Relaxed structures: Nd2NiO4

In Nd2NiO4, every Ni atom was replaced by Fe, Co or Cu. Each began in the structure of Nd2NiO4, and the atoms and the lattice relaxed within its symmetry.

Nd2CoO4 (I4/mmm), spin-polarized, unstable to distortion according to a learned potential, relaxed in PBE:
{"group": "I4/mmm", "cell": {"a": 3.77, "c": 12.525}, "sites": [["Co", "2a", 0, 0, 0], ["Nd", "4e", 0, 0, 0.3612], ["O", "4c", 0, 0.5, 0], ["O", "4e", 0, 0, 0.1783]]}

Nd2CuO4 (I4/mmm), spin-polarized, unstable to distortion according to a learned potential, relaxed in PBE:
{"group": "I4/mmm", "cell": {"a": 3.768, "c": 12.855}, "sites": [["Cu", "2a", 0, 0, 0], ["Nd", "4e", 0, 0, 0.3604], ["O", "4c", 0, 0.5, 0], ["O", "4e", 0, 0, 0.1871]]}
